Crystal record: InAl5P4Bi2 (P3m1)

This crystal was built from InAl5P4Sb2 (P3m1; itself made from AlP by substitution) by replacing Sb by Bi.

How was it computed?
r2SCAN: meta-GGA DFT (our DFT code), gave the structure
HSE06: hybrid DFT (VASP), at the r2SCAN geometry
PBEsol: plane-wave DFT (our DFT code), relaxed for itself

Computing times, on virtual CPUs of a shared AMD EPYC server
Method | k-points | One run
r2SCAN (our DFT code) | 9×9×2 | 63 s on 1 CPU
PBEsol (our DFT code) | 9×9×2 | 38 s on 1 CPU
SCAN (GPAW) | 9×9×2 | not given
rMS-RPBEl (VASP) | 9×9×2 | not given
HSE06 (VASP) | 8×8×2 | not given
HSE12s (VASP) | 5×5×1 | not given
One run is the wall time to compute the 12-atom cell from scratch, at fixed geometry with those k-points, plus any analysis of its bands, orbitals and charges, which differs between methods. HSE06 (VASP) takes its exact exchange from every second k-point along each axis.

A machine-learned potential finds that this structure, once disturbed, distorts and gains at least 21 meV per atom. The formation energy's elemental references include orthorhombic P. HSE06 tends to make a metal's bands too wide and its moments too large, so a GGA is often nearer to measurement. The density of states is a broadened average over interpolated bands, and can be 20% or more from the value at the Fermi level itself.

Where are the atoms?
Trigonal, P3m1 (No. 156), with a = 4.074 Å, c = 20.521 Å
Al 1a (0, 0, 0.0042), 1b (1/3, 2/3, 0.1528), 1c (2/3, 1/3, 0.3414), 1a (0, 0, 0.4912), 1c (2/3, 1/3, 0.8559)
P 1b (1/3, 2/3, 0.0373), 1a (0, 0, 0.3755), 1b (1/3, 2/3, 0.5251), 1a (0, 0, 0.8876)
In 1b (1/3, 2/3, 0.6486)
Bi 1c (2/3, 1/3, 0.2091), 1c (2/3, 1/3, 0.7214)

What is known of its stability?
At 0 K, r2SCAN finds no imaginary vibration at the zone centre.

What does the calculation predict?
Property | Method and value
Formation energy (eV/atom) | r2SCAN gives −0.330, PBEsol gives −0.201
Volume per atom (Å³) | r2SCAN gives 24.58, PBEsol gives 24.33
Bulk modulus (GPa) | PBEsol gives 60
Density of states within 0.4 eV of E_F (states/eV per atom) | r2SCAN gives 0.16, HSE06 gives 0.12, PBEsol gives 0.22
Highest phonon at Γ (cm⁻¹) | r2SCAN gives 440, PBEsol gives 411

It has no band gap in r2SCAN. It has none in HSE06 either.